Relaxed structures from a DFT study of interstitial Cr in Si3N4 (P31c)

They can include metastable forms and reference structures, such as a clean host or a free molecule. Learned potentials proposed many of the starting structures, and made any amorphous part.

A periodic cell (CrN48Si36, net moment 4 μB), relaxed in HSE06:
85
Lattice="3.8763 -6.7139 5.6197 -7.7525 0 5.6197 -3.8763 -6.7139 -5.6197" pbc="T T T"
N -3.887 -6.703 -3.973
N -2.722 -8.865 -2.599
N -6.326 -6.689 -2.591
N -2.628 -4.599 -2.593
N -1.717 -11.118 -1.28
N -8.767 -6.431 -1.263
N -1.029 -6.399 -1.282
N -5.556 -4.396 -1.275
N -1.168 -2.611 -1.28
N -5.078 -9.331 -1.231
Si -3.606 -8.424 -1.157
N -3.88 -6.712 -1.163
Si -5.509 -6.133 -1.168
Si -2.566 -5.588 -1.168
Si -1.36 -9.991 -0.016
Si -7.964 -7.291 0.003
Si -0.216 -7.267 -0.02
Si -5.226 -3.262 0.002
Si -2.3 -2.885 0.009
Si -6.222 -9.666 0.097
N -2.624 -8.823 0.203
N -6.329 -6.743 0.219
N -2.669 -4.571 0.212
N -1.146 -10.784 1.524
N -1.011 -7.053 1.514
N -5.045 -4.096 1.524
N -1.696 -2.314 1.548
Si 0.313 -11.719 1.645
N -5.5 -9.006 1.573
Si -10.346 -7.844 1.637
Si -2.556 -7.84 1.632
Si -5.477 -7.27 1.635
N -8.78 -7.055 1.552
N -3.855 -6.698 1.631
Si -3.563 -4.999 1.633
Si -1.64 -0.58 1.641
N -3.848 -11.202 2.506
N -7.765 -4.459 2.484
N -0.066 -4.494 2.531
Cr -7.67 -9.185 2.658
Si -4.095 -12.884 2.817
Si -2.287 -10.536 2.812
Si -5.175 -10.168 2.843
Si -0.228 -6.19 2.802
Si -7.984 -6.136 2.807
Si 1.497 -3.857 2.807
Si -6.191 -3.805 2.793
Si -9.114 -3.422 2.808
Si -1.391 -3.43 2.854
N -2.67 -8.853 3.019
N -6.338 -6.683 3.013
N 1.426 -6.673 3.013
N -2.657 -4.601 3.024
N -6.567 -2.12 3.011
N -6.45 -11.337 3.075
N -1.037 -6.47 4.311
N -5.59 -4.393 4.325
N -4.998 -9.351 4.373
N -3.889 -6.725 4.426
Si -5.506 -6.126 4.44
Si 2.242 -6.137 4.446
Si -2.555 -5.63 4.412
Si -7.453 -1.689 4.438
Si -6.416 -12.327 4.482
Si -3.548 -8.411 4.453
N -7.744 -8.964 5.209
N 0.006 -8.957 5.317
N -3.898 -2.264 5.34
Si -6.162 -9.605 5.626
Si -0.229 -7.274 5.619
Si -5.277 -3.28 5.616
N -2.614 -8.799 5.837
N -6.329 -6.743 5.816
N 1.418 -6.745 5.829
N -2.615 -4.651 5.791
N -6.531 -2.1 5.825
N -6.535 -11.289 5.852
N -5.155 -4.139 7.13
N -5.579 -9.001 7.154
Si -5.479 -7.251 7.249
N -1.017 -7.017 7.156
Si -3.524 -4.86 7.248
Si -2.574 -7.786 7.257
N -3.866 -6.643 7.265
N -3.88 -6.706 10.086

A periodic cell (CrN48Si36, charge -2, net moment 4 μB), relaxed in HSE06:
85
Lattice="3.8763 -6.7139 5.6197 -7.7525 0 5.6197 -3.8763 -6.7139 -5.6197" pbc="T T T"
N -3.841 -6.719 -3.981
N -3.483 -8.998 -2.684
N -6.305 -6.675 -2.621
N -2.604 -4.601 -2.616
N -1.729 -11.167 -1.253
N -8.767 -6.413 -1.328
N -0.965 -6.337 -1.284
N -5.567 -4.399 -1.292
N -1.156 -2.606 -1.28
Si -5.491 -6.131 -1.192
Si -2.546 -5.603 -1.195
N -5.18 -9.352 -1.135
Si -3.731 -8.432 -1.113
N -3.873 -6.698 -1.133
Si -1.377 -10.017 -0.038
Si -7.976 -7.218 0.003
Si -0.201 -7.24 -0.014
Si -5.202 -3.289 -0.011
Si -2.306 -2.89 -0.003
Si -6.272 -9.629 0.089
N -2.634 -8.821 0.179
N -6.295 -6.755 0.182
N -2.669 -4.58 0.183
N -8.745 -6.735 1.418
N -1.134 -10.786 1.523
N -1.001 -7.064 1.518
N -4.995 -4.086 1.532
N -1.774 -2.321 1.518
Si 0.337 -11.763 1.614
N -5.627 -9.01 1.607
Si -2.546 -7.841 1.617
Si -5.49 -7.263 1.628
N -3.849 -6.705 1.646
Si -1.574 -0.606 1.625
Si -3.491 -4.988 1.656
Si -10.219 -7.965 1.861
N -3.871 -11.19 2.479
N 0.068 -4.552 2.46
N -7.708 -4.381 2.513
Si -4.073 -12.888 2.778
Si -2.291 -10.542 2.79
Si -5.227 -10.173 2.821
Si -0.187 -6.179 2.797
Si -7.949 -6.054 2.751
Si -6.125 -3.791 2.825
Si 1.649 -3.697 2.771
Si -9.098 -3.417 2.817
Si -1.126 -3.329 2.829
N -6.521 -11.328 3.004
N -2.673 -8.855 3.008
Cr -8.233 -8.721 3.041
N 1.434 -6.776 3.032
N -6.303 -6.629 3.007
N -2.53 -4.588 3.005
N -6.482 -2.117 3.063
N -5.016 -9.344 4.349
N -1.009 -6.437 4.327
N -5.528 -4.384 4.333
Si -6.432 -12.324 4.436
Si -3.541 -8.409 4.448
N -3.844 -6.706 4.449
Si 2.244 -6.162 4.439
Si -2.512 -5.565 4.417
Si -5.471 -6.105 4.455
Si -7.414 -1.709 4.497
N -7.754 -8.95 5.247
N -0.001 -8.967 5.255
N -3.939 -2.229 5.435
Si -6.171 -9.608 5.616
Si -0.197 -7.286 5.596
Si -5.272 -3.302 5.692
N -6.552 -11.28 5.799
N -2.612 -8.851 5.833
N -6.298 -6.794 5.801
N 1.436 -6.767 5.83
N -2.642 -4.618 5.853
N -6.534 -2.14 5.886
N -5.105 -4.413 7.011
N -5.579 -9.037 7.141
N -1.001 -7.04 7.128
Si -3.576 -5.098 7.221
Si -2.519 -7.872 7.27
Si -5.489 -7.302 7.256
N -3.841 -6.794 7.271
N -3.866 -6.724 10.065

A periodic cell (CrN48Si36, charge -3, net moment 3 μB), relaxed in HSE06:
85
Lattice="3.8763 -6.7139 5.6197 -7.7525 0 5.6197 -3.8763 -6.7139 -5.6197" pbc="T T T"
N -3.861 -6.734 -3.945
N -2.685 -8.826 -2.681
N -6.27 -6.675 -2.595
N -2.675 -4.606 -2.503
N -2.168 -10.996 -1.308
N -4.982 -9.357 -1.289
N -0.985 -6.442 -1.252
N -1.113 -2.723 -1.265
Si -3.478 -8.451 -1.177
N -8.622 -6.452 -1.239
Si -5.451 -6.152 -1.169
N -5.579 -4.416 -1.194
N -3.831 -6.743 -1.134
Si -2.535 -5.604 -1.148
N -0.306 -11.608 -0.205
Si -1.259 -10.14 -0.006
Si -6.098 -9.63 0.009
Si -7.875 -7.355 -0.042
Si -0.166 -7.343 0.026
Si -5.198 -3.264 0.019
Si -2.275 -2.91 -0.002
N -2.531 -8.805 0.201
N -6.242 -6.818 0.219
N -2.642 -4.596 0.258
Cr -8.962 -5.04 0.477
Si 0.38 -11.698 1.462
N -5.505 -9.052 1.541
N -8.717 -7.045 1.513
N -5.016 -4.122 1.535
N -1.706 -2.298 1.53
Si -2.487 -7.867 1.633
Si -10.316 -7.803 1.575
N -0.967 -7.043 1.552
Si -1.593 -0.557 1.633
N -1.111 -10.66 1.711
Si -5.435 -7.329 1.656
N -3.819 -6.731 1.675
Si -3.536 -5.031 1.661
N -0.073 -4.472 2.315
N -7.775 -4.523 2.432
N -3.852 -11.17 2.59
Si 1.472 -3.808 2.736
Si -7.943 -6.218 2.848
Si -0.158 -6.138 2.8
Si -6.182 -3.861 2.78
Si -9.181 -3.472 2.793
Si -1.349 -3.43 2.782
Si -4.051 -12.869 2.863
Si -2.269 -10.503 2.885
Si -5.214 -10.15 2.876
N -6.513 -11.284 3.007
N -6.286 -6.69 3.021
N -6.505 -2.192 2.98
N -2.637 -8.812 3.061
N 1.475 -6.594 3.053
N -2.637 -4.572 3.051
N -5.022 -9.169 4.304
N -0.984 -6.383 4.338
N -5.586 -4.415 4.327
Si -3.534 -8.359 4.448
Si -7.425 -1.745 4.388
N -3.837 -6.662 4.462
Si -5.483 -6.149 4.473
Si -2.511 -5.573 4.456
Si -6.674 -12.172 4.556
Si 2.364 -5.929 4.567
N -7.67 -9.005 5.332
N 0.028 -8.95 5.322
N -3.813 -2.318 5.319
Si -0.165 -7.242 5.627
Si -5.213 -3.293 5.606
Si -6.069 -9.68 5.677
N -2.59 -8.799 5.833
N 1.452 -6.72 5.847
N -2.605 -4.585 5.848
N -6.459 -2.11 5.784
N -6.298 -6.725 5.856
N -5.045 -4.11 7.129
N -5.496 -8.944 7.219
N -0.98 -7.011 7.171
N -3.826 -6.685 7.208
Si -2.525 -7.815 7.269
Si -5.467 -7.234 7.32
Si -3.538 -4.994 7.256
N -3.869 -6.845 9.865

A periodic cell (CrN48Si36, net moment 4 μB), relaxed in DD-RSH-CAM:
85
Lattice="3.8763 -6.7139 5.6197 -7.7525 0 5.6197 -3.8763 -6.7139 -5.6197" pbc="T T T"
N -3.888 -6.707 -3.977
N -2.722 -8.871 -2.602
N -6.324 -6.679 -2.598
N -2.615 -4.609 -2.602
N -1.712 -11.113 -1.279
N -8.766 -6.434 -1.261
N -1.026 -6.402 -1.282
N -5.555 -4.396 -1.276
N -1.171 -2.608 -1.275
N -5.081 -9.338 -1.225
Si -3.608 -8.429 -1.158
N -3.88 -6.717 -1.171
Si -5.507 -6.135 -1.171
Si -2.566 -5.592 -1.172
Si -1.359 -9.988 -0.01
Si -7.963 -7.293 0.006
Si -0.215 -7.268 -0.013
Si -5.225 -3.265 0.004
Si -2.304 -2.886 0.012
Si -6.229 -9.681 0.12
N -2.617 -8.816 0.198
N -6.325 -6.75 0.213
N -2.68 -4.57 0.2
N -1.148 -10.789 1.526
N -1.012 -7.047 1.516
N -5.048 -4.093 1.528
Si 0.312 -11.723 1.644
N -5.483 -9.002 1.58
Si -10.349 -7.843 1.635
Si -2.557 -7.84 1.629
Si -5.47 -7.27 1.628
N -8.778 -7.051 1.559
N -3.852 -6.695 1.623
Si -3.564 -4.998 1.624
N -1.697 -2.315 1.551
Si -1.641 -0.58 1.639
N -3.849 -11.204 2.521
N -7.763 -4.453 2.502
N -0.069 -4.495 2.546
Cr -7.698 -9.101 2.659
Si -4.095 -12.885 2.82
Si -2.288 -10.538 2.813
Si -5.175 -10.172 2.843
Si -0.226 -6.19 2.804
Si -7.983 -6.124 2.809
Si 1.491 -3.866 2.809
Si -6.189 -3.803 2.802
Si -9.112 -3.418 2.813
Si -1.396 -3.434 2.859
N -2.682 -8.858 3.013
N -6.337 -6.674 3.004
N 1.432 -6.66 3.003
N -2.65 -4.617 3.009
N -6.572 -2.119 3.005
N -6.451 -11.335 3.074
N -1.035 -6.479 4.307
N -5.585 -4.392 4.332
N -5.005 -9.352 4.372
N -3.893 -6.731 4.414
Si -5.507 -6.128 4.438
Si 2.246 -6.134 4.442
Si -2.555 -5.643 4.397
Si -7.453 -1.687 4.434
Si -6.416 -12.325 4.479
Si -3.552 -8.414 4.45
N -7.744 -8.962 5.239
N 0.004 -8.957 5.332
N -3.899 -2.264 5.373
Si -6.164 -9.607 5.63
Si -0.227 -7.276 5.618
Si -5.277 -3.277 5.627
N -6.547 -11.289 5.849
N -2.607 -8.795 5.83
N -6.325 -6.755 5.811
N 1.423 -6.755 5.82
N -2.625 -4.666 5.769
N -6.526 -2.091 5.819
N -5.156 -4.132 7.139
N -5.576 -9.004 7.154
Si -5.474 -7.252 7.246
N -1.016 -7.015 7.155
Si -3.516 -4.863 7.238
Si -2.573 -7.787 7.253
N -3.863 -6.645 7.257
N -3.878 -6.705 10.08

A periodic cell (CrN48Si36, charge -2, net moment 4 μB), relaxed in DD-RSH-CAM:
85
Lattice="3.8763 -6.7139 5.6197 -7.7525 0 5.6197 -3.8763 -6.7139 -5.6197" pbc="T T T"
N -3.859 -6.718 -3.997
N -3.513 -9.001 -2.687
N -6.307 -6.669 -2.627
N -2.593 -4.613 -2.626
N -1.717 -11.152 -1.261
N -8.767 -6.415 -1.318
N -0.953 -6.341 -1.279
N -5.569 -4.397 -1.29
N -1.157 -2.606 -1.277
Si -5.492 -6.13 -1.196
Si -2.54 -5.616 -1.205
N -5.181 -9.357 -1.129
Si -3.739 -8.429 -1.12
N -3.877 -6.698 -1.139
Si -1.374 -10.012 -0.029
Si -7.969 -7.223 0.01
Si -0.196 -7.24 -0.004
Si -5.203 -3.288 -0.007
Si -2.31 -2.895 -0.004
Si -6.27 -9.632 0.091
N -2.628 -8.813 0.168
N -6.285 -6.768 0.173
N -2.678 -4.584 0.172
N -8.712 -6.749 1.431
N -1.136 -10.784 1.525
N -1.002 -7.061 1.52
N -4.997 -4.085 1.534
N -1.779 -2.321 1.513
Si 0.331 -11.766 1.613
N -5.621 -9.014 1.609
Si -2.546 -7.841 1.612
Si -5.486 -7.265 1.624
N -3.848 -6.709 1.639
Si -3.492 -4.992 1.649
Si -1.589 -0.604 1.618
Si -10.257 -7.954 1.881
N -3.869 -11.192 2.496
N 0.061 -4.553 2.476
N -7.704 -4.376 2.529
Si -4.076 -12.888 2.788
Si -2.293 -10.543 2.793
Si -5.224 -10.177 2.823
Si -0.189 -6.178 2.801
Si -7.94 -6.044 2.753
Si -6.123 -3.787 2.829
Si 1.633 -3.699 2.755
Si -9.095 -3.418 2.822
Si -1.132 -3.328 2.831
N -6.51 -11.34 2.996
N -2.685 -8.86 3
Cr -8.198 -8.697 3.049
N 1.438 -6.761 3.025
N -6.297 -6.625 3.003
N -2.532 -4.598 2.997
N -6.49 -2.116 3.059
N -1.011 -6.442 4.327
N -5.53 -4.382 4.336
Si -6.432 -12.325 4.435
N -5.018 -9.346 4.35
Si -3.543 -8.408 4.445
N -3.846 -6.707 4.444
Si 2.246 -6.151 4.435
Si -2.514 -5.568 4.411
Si -5.47 -6.104 4.454
Si -7.414 -1.706 4.498
N -0.003 -8.968 5.268
N -7.75 -8.95 5.275
N -3.935 -2.233 5.452
Si -6.17 -9.61 5.621
Si -0.202 -7.288 5.598
Si -5.269 -3.3 5.694
N -6.564 -11.279 5.797
N -2.607 -8.844 5.826
N -6.293 -6.798 5.8
N 1.431 -6.771 5.817
N -2.649 -4.619 5.843
N -6.524 -2.128 5.888
N -5.095 -4.408 7.009
N -5.574 -9.04 7.145
N -1 -7.039 7.133
Si -3.572 -5.102 7.214
Si -2.519 -7.87 7.267
Si -5.486 -7.304 7.255
N -3.841 -6.795 7.266
N -3.868 -6.722 10.06

A periodic cell (CrN48Si36, charge -3, net moment 3 μB), relaxed in DD-RSH-CAM:
85
Lattice="3.8763 -6.7139 5.6197 -7.7525 0 5.6197 -3.8763 -6.7139 -5.6197" pbc="T T T"
N -3.855 -6.735 -3.949
N -2.694 -8.828 -2.688
N -6.252 -6.664 -2.608
N -2.662 -4.614 -2.514
N -2.147 -10.994 -1.317
N -4.982 -9.359 -1.286
N -8.582 -6.496 -1.251
N -0.981 -6.436 -1.252
N -1.112 -2.715 -1.262
Si -3.48 -8.447 -1.182
Si -5.448 -6.153 -1.171
N -5.583 -4.413 -1.192
N -3.828 -6.739 -1.141
Si -2.532 -5.603 -1.15
N -0.313 -11.603 -0.191
Si -1.262 -10.136 -0.006
Si -6.094 -9.639 0.016
Si -7.863 -7.379 -0.039
Si -0.17 -7.334 0.031
Si -5.197 -3.261 0.021
Si -2.273 -2.909 0
N -2.533 -8.798 0.195
N -6.236 -6.829 0.215
N -2.655 -4.592 0.252
Cr -8.918 -5.026 0.442
Si 0.35 -11.694 1.477
N -5.504 -9.056 1.548
N -8.702 -7.058 1.517
N -5.018 -4.118 1.537
N -1.704 -2.303 1.532
Si -2.49 -7.866 1.63
Si -10.309 -7.803 1.571
N -0.971 -7.038 1.556
Si -1.583 -0.562 1.627
N -1.136 -10.662 1.711
Si -5.433 -7.333 1.654
N -3.821 -6.729 1.671
Si -3.538 -5.031 1.659
N -0.072 -4.471 2.332
N -7.775 -4.522 2.436
N -3.861 -11.178 2.612
Si 1.472 -3.807 2.736
Si -7.94 -6.218 2.848
Si -0.16 -6.136 2.804
Si -6.185 -3.859 2.782
Si -9.176 -3.467 2.803
Si -1.35 -3.433 2.786
Si -4.038 -12.882 2.864
Si -2.284 -10.503 2.889
Si -5.221 -10.155 2.884
N -6.523 -11.284 3.001
N -6.283 -6.684 3.015
N 1.473 -6.586 3.048
N -2.631 -4.58 3.046
N -6.521 -2.192 2.975
N -2.651 -8.814 3.054
N -5.02 -9.171 4.309
N -0.986 -6.387 4.339
N -5.587 -4.412 4.326
Si -3.535 -8.356 4.445
Si -7.426 -1.731 4.389
N -3.84 -6.662 4.458
Si -5.484 -6.146 4.469
Si -2.512 -5.577 4.454
Si -6.69 -12.156 4.56
Si 2.366 -5.925 4.575
N -7.685 -8.993 5.345
N 0.031 -8.953 5.334
N -3.807 -2.335 5.337
Si -0.166 -7.246 5.627
Si -5.213 -3.294 5.608
Si -6.088 -9.652 5.68
N -2.587 -8.796 5.828
N 1.452 -6.731 5.844
N -2.61 -4.59 5.843
N -6.452 -2.106 5.777
N -6.296 -6.731 5.851
N -5.051 -4.114 7.125
N -5.496 -8.941 7.227
N -0.976 -7.013 7.171
N -3.826 -6.687 7.207
Si -2.523 -7.814 7.265
Si -5.467 -7.231 7.32
Si -3.543 -4.997 7.25
N -3.876 -6.834 9.871

A periodic cell (CrN48Si36, charge +3, atomic moments summing to 2.7 μB), relaxed in HSE06:
85
Lattice="3.8763 -6.7139 5.6197 -7.7525 0 5.6197 -3.8763 -6.7139 -5.6197" pbc="T T T"
N -3.878 -6.69 -3.984
N -2.627 -8.826 -2.618
N -6.34 -6.696 -2.59
N -2.625 -4.606 -2.574
N -1.666 -11.113 -1.282
N -5.02 -9.331 -1.286
N -1.041 -6.413 -1.255
N -5.617 -4.394 -1.268
N -1.128 -2.656 -1.252
Si -3.554 -8.411 -1.185
N -3.899 -6.711 -1.162
N -8.745 -6.315 -1.209
Si -5.514 -6.125 -1.189
Si -2.579 -5.591 -1.138
Si -7.983 -7.462 -0.08
Si -1.381 -9.979 -0.011
Si -6.126 -9.678 -0.012
Si -0.237 -7.282 0.033
Si -5.197 -3.263 -0.004
Si -2.296 -2.893 0.025
N -2.634 -8.811 0.208
N -6.457 -6.624 0.234
N -2.683 -4.574 0.229
Cr -8.22 -5.089 0.452
N -8.772 -6.87 1.44
N -1.138 -10.799 1.515
N -5.591 -9.01 1.512
N -1.042 -7.014 1.541
N -5.051 -4.115 1.519
N -1.661 -2.311 1.537
Si -10.344 -7.817 1.624
Si -2.574 -7.825 1.637
Si -5.526 -7.281 1.641
N -3.907 -6.712 1.633
Si -1.635 -0.583 1.639
Si 0.309 -11.716 1.676
Si -3.563 -5.018 1.655
N -7.785 -4.504 2.363
N -3.876 -11.174 2.475
N 0.009 -4.474 2.509
Si -4.079 -12.849 2.767
Si -2.3 -10.521 2.788
Si -5.225 -10.141 2.787
Si -0.229 -6.162 2.818
Si -6.161 -3.815 2.794
Si 1.58 -3.827 2.804
Si -1.346 -3.451 2.808
Si -9.144 -3.409 2.844
Si -7.963 -6.21 2.897
N -6.512 -11.299 3.017
N -2.677 -8.849 3.015
N -6.346 -6.725 3.043
N 1.416 -6.693 3.034
N -2.632 -4.605 3.035
N -6.556 -2.149 3.022
N -1.03 -6.429 4.345
N -5.643 -4.431 4.33
Si -6.507 -12.297 4.395
N -4.993 -9.399 4.372
Si -3.537 -8.413 4.448
Si -2.552 -5.615 4.445
Si -7.433 -1.706 4.449
N -3.883 -6.725 4.453
Si -5.508 -6.164 4.466
Si 2.221 -6.132 4.457
N -7.764 -8.969 5.301
N 0.018 -8.951 5.315
N -3.848 -2.357 5.257
Si -6.19 -9.525 5.621
Si -0.221 -7.266 5.624
Si -5.244 -3.334 5.611
N -2.633 -8.856 5.845
N -6.331 -6.788 5.835
N 1.418 -6.731 5.849
N -2.639 -4.622 5.847
N -6.424 -2.058 5.805
N -6.362 -11.305 5.879
N -5.04 -4.116 7.138
N -5.562 -9.028 7.167
N -1.031 -7.029 7.173
Si -3.566 -5.029 7.246
Si -2.563 -7.842 7.255
Si -5.506 -7.282 7.281
N -3.875 -6.724 7.275
N -3.889 -6.718 10.082

A periodic cell (CrN48Si36, charge +2, atomic moments summing to 3.4 μB), relaxed in HSE06:
85
Lattice="3.8763 -6.7139 5.6197 -7.7525 0 5.6197 -3.8763 -6.7139 -5.6197" pbc="T T T"
N -3.884 -6.717 -3.978
N -2.536 -8.861 -2.574
N -6.336 -6.697 -2.596
N -2.602 -4.625 -2.614
N -1.701 -11.124 -1.28
N -5.021 -9.339 -1.298
N -8.792 -6.403 -1.272
N -1.032 -6.397 -1.29
N -5.557 -4.404 -1.284
N -1.178 -2.609 -1.287
Si -3.557 -8.42 -1.163
N -3.876 -6.728 -1.178
Si -5.507 -6.136 -1.182
Si -2.583 -5.585 -1.169
Si -1.386 -10.011 0.007
Si -6.183 -9.617 -0.029
Si -7.966 -7.286 -0.039
Si -0.235 -7.223 0.024
Si -5.234 -3.273 -0.007
Si -2.317 -2.884 -0.003
N -2.634 -8.829 0.22
N -6.339 -6.742 0.203
N -2.683 -4.576 0.21
N -1.147 -10.784 1.533
N -5.632 -9.033 1.545
N -1.036 -7.041 1.536
N -5.052 -4.104 1.523
N -1.681 -2.315 1.527
Si 0.308 -11.724 1.638
Si -10.363 -7.853 1.602
Si -5.517 -7.29 1.617
N -8.736 -7.126 1.582
N -3.897 -6.719 1.641
Si -3.579 -5.013 1.632
Si -1.649 -0.583 1.636
Si -2.578 -7.842 1.651
N -3.869 -11.199 2.491
N -0.032 -4.481 2.481
N -7.757 -4.413 2.451
Si -4.102 -12.885 2.806
Si -2.303 -10.54 2.816
Si -5.203 -10.172 2.802
Si -0.246 -6.169 2.821
Si -8.008 -6.04 2.795
Si 1.536 -3.897 2.798
Si -6.174 -3.786 2.792
Si -1.386 -3.452 2.797
Si -9.128 -3.406 2.803
N -6.52 -11.293 3.026
N -2.696 -8.86 3.023
N -6.421 -6.775 3.035
N 1.411 -6.661 3.017
N -2.652 -4.609 3.021
N -6.545 -2.116 3.027
Cr -8.02 -8.601 3.076
N -5.055 -9.329 4.329
N -1.05 -6.417 4.339
N -5.598 -4.418 4.319
Si -6.45 -12.307 4.443
N -3.906 -6.72 4.441
Si -5.53 -6.149 4.445
Si -2.58 -5.603 4.442
Si -7.456 -1.696 4.436
Si -3.571 -8.416 4.453
Si 2.235 -6.15 4.457
N -7.777 -8.943 5.167
N -0.011 -8.95 5.316
N -3.884 -2.256 5.285
Si -6.177 -9.613 5.61
Si -0.24 -7.265 5.62
Si -5.239 -3.289 5.591
N -6.561 -11.288 5.829
N -2.641 -8.829 5.834
N -6.349 -6.729 5.836
N 1.408 -6.742 5.835
N -2.681 -4.58 5.823
N -6.518 -2.127 5.821
N -5.629 -9.013 7.142
N -1.043 -7.009 7.151
Si -3.555 -5.026 7.247
N -5.02 -4.063 7.161
Si -2.567 -7.829 7.252
Si -5.522 -7.281 7.261
N -3.892 -6.714 7.256
N -3.886 -6.711 10.073

A periodic cell (CrN48Si36, charge +1, atomic moments summing to 4 μB), relaxed in HSE06:
85
Lattice="3.8763 -6.7139 5.6197 -7.7525 0 5.6197 -3.8763 -6.7139 -5.6197" pbc="T T T"
N -3.892 -6.707 -3.984
N -2.677 -8.858 -2.604
N -6.34 -6.691 -2.598
N -2.631 -4.606 -2.603
N -1.715 -11.118 -1.279
N -5.046 -9.335 -1.283
N -8.793 -6.401 -1.282
N -1.04 -6.394 -1.279
N -5.571 -4.398 -1.282
N -1.178 -2.61 -1.282
Si -3.579 -8.412 -1.174
N -3.888 -6.714 -1.173
Si -5.516 -6.13 -1.18
Si -2.58 -5.583 -1.17
Si -1.381 -9.995 0.001
Si -6.196 -9.604 -0.017
Si -7.984 -7.263 -0.016
Si -0.237 -7.245 0.002
Si -5.236 -3.273 -0.003
Si -2.32 -2.883 -0.003
N -2.641 -8.823 0.208
N -6.343 -6.737 0.204
N -2.688 -4.571 0.212
N -1.162 -10.79 1.528
N -5.612 -9.023 1.545
N -8.779 -7.049 1.547
N -1.035 -7.036 1.53
N -5.053 -4.097 1.528
N -1.698 -2.312 1.528
Si 0.302 -11.721 1.638
Si -10.348 -7.837 1.622
Si -2.573 -7.837 1.638
Si -5.512 -7.271 1.623
N -3.886 -6.712 1.635
Si -3.578 -5.008 1.636
Si -1.646 -0.579 1.635
N -3.871 -11.197 2.485
N -7.767 -4.451 2.484
N -0.033 -4.485 2.484
Si -4.105 -12.882 2.803
Si -2.306 -10.538 2.81
Si -5.199 -10.165 2.806
Si -0.243 -6.17 2.811
Si -7.997 -6.116 2.806
Si 1.524 -3.853 2.806
Si -6.191 -3.812 2.802
Si -9.122 -3.427 2.81
Si -1.374 -3.44 2.802
N -6.514 -11.303 3.018
Cr -7.777 -8.951 2.978
N -2.696 -8.855 3.016
N -6.354 -6.687 3.017
N 1.409 -6.674 3.016
N -2.647 -4.599 3.021
N -6.558 -2.129 3.022
N -5.039 -9.339 4.341
N -1.047 -6.413 4.337
N -5.585 -4.398 4.337
Si -6.449 -12.307 4.447
N -3.893 -6.713 4.446
Si -5.517 -6.13 4.447
Si -2.574 -5.594 4.44
Si -7.458 -1.696 4.439
Si -3.567 -8.41 4.45
Si 2.229 -6.143 4.45
N -7.767 -8.95 5.24
N -0.014 -8.949 5.311
N -3.89 -2.236 5.298
Si -6.178 -9.609 5.621
Si -0.241 -7.265 5.616
Si -5.243 -3.267 5.603
N -6.563 -11.287 5.828
N -2.637 -8.824 5.832
N -6.344 -6.739 5.827
N 1.406 -6.742 5.832
N -2.686 -4.574 5.824
N -6.52 -2.11 5.823
N -5.599 -9.022 7.149
N -1.044 -7.011 7.148
Si -3.563 -5.028 7.243
N -5.03 -4.063 7.165
Si -2.57 -7.835 7.255
Si -5.523 -7.29 7.257
N -3.893 -6.715 7.255
N -3.89 -6.708 10.066

A periodic cell (CrN48Si36, atomic moments summing to 3.5 μB), relaxed in HSE06:
85
Lattice="3.8763 -6.7139 5.6197 -7.7525 0 5.6197 -3.8763 -6.7139 -5.6197" pbc="T T T"
N -3.886 -6.704 -3.973
N -2.729 -8.867 -2.597
N -6.326 -6.687 -2.59
N -2.626 -4.602 -2.593
N -1.712 -11.111 -1.277
N -8.768 -6.433 -1.258
N -1.027 -6.402 -1.278
N -5.556 -4.393 -1.274
N -1.171 -2.609 -1.275
N -5.081 -9.336 -1.228
Si -3.61 -8.426 -1.154
N -3.88 -6.714 -1.165
Si -5.507 -6.131 -1.168
Si -2.565 -5.591 -1.167
Si -1.357 -9.986 -0.01
Si -7.962 -7.289 0.007
Si -0.214 -7.267 -0.012
Si -5.225 -3.263 0.004
Si -2.302 -2.886 0.012
Si -6.222 -9.681 0.105
N -2.626 -8.821 0.205
N -6.327 -6.741 0.218
N -2.67 -4.573 0.21
N -1.148 -10.789 1.528
N -1.014 -7.047 1.519
N -5.048 -4.096 1.527
Si 0.314 -11.721 1.647
N -5.504 -9.006 1.584
Si -10.348 -7.846 1.641
Si -2.556 -7.84 1.632
Si -5.478 -7.268 1.635
N -8.774 -7.063 1.563
N -3.856 -6.698 1.629
Si -3.565 -5 1.63
N -1.697 -2.314 1.552
Si -1.64 -0.579 1.641
Cr -7.676 -9.161 2.445
N -3.848 -11.203 2.513
N -7.767 -4.458 2.489
N -0.066 -4.495 2.536
Si -4.096 -12.885 2.82
Si -2.288 -10.536 2.813
Si -0.226 -6.19 2.804
Si -7.982 -6.133 2.814
Si 1.493 -3.858 2.815
Si -6.193 -3.805 2.797
Si -9.114 -3.42 2.812
Si -5.172 -10.172 2.852
Si -1.392 -3.432 2.856
N -2.674 -8.854 3.019
N -6.336 -6.678 3.014
N 1.43 -6.667 3.012
N -2.657 -4.606 3.019
N -6.567 -2.119 3.011
N -6.451 -11.334 3.076
N -1.037 -6.48 4.308
N -5.59 -4.392 4.33
N -5.004 -9.35 4.377
N -3.892 -6.728 4.421
Si -5.507 -6.126 4.442
Si 2.243 -6.131 4.446
Si -2.553 -5.641 4.402
Si -7.456 -1.687 4.437
Si -6.418 -12.324 4.481
Si -3.552 -8.414 4.454
N -7.744 -8.96 5.248
N 0.005 -8.957 5.323
N -3.899 -2.266 5.361
Si -6.165 -9.604 5.632
Si -0.227 -7.275 5.62
Si -5.284 -3.279 5.618
N -2.613 -8.799 5.837
N -6.326 -6.741 5.82
N 1.42 -6.745 5.828
N -2.604 -4.665 5.779
N -6.533 -2.097 5.825
N -6.535 -11.292 5.855
N -5.152 -4.129 7.139
N -5.573 -9.002 7.158
N -1.015 -7.017 7.158
Si -3.512 -4.858 7.238
Si -2.573 -7.786 7.257
Si -5.474 -7.25 7.251
N -3.863 -6.643 7.262
N -3.88 -6.703 10.085
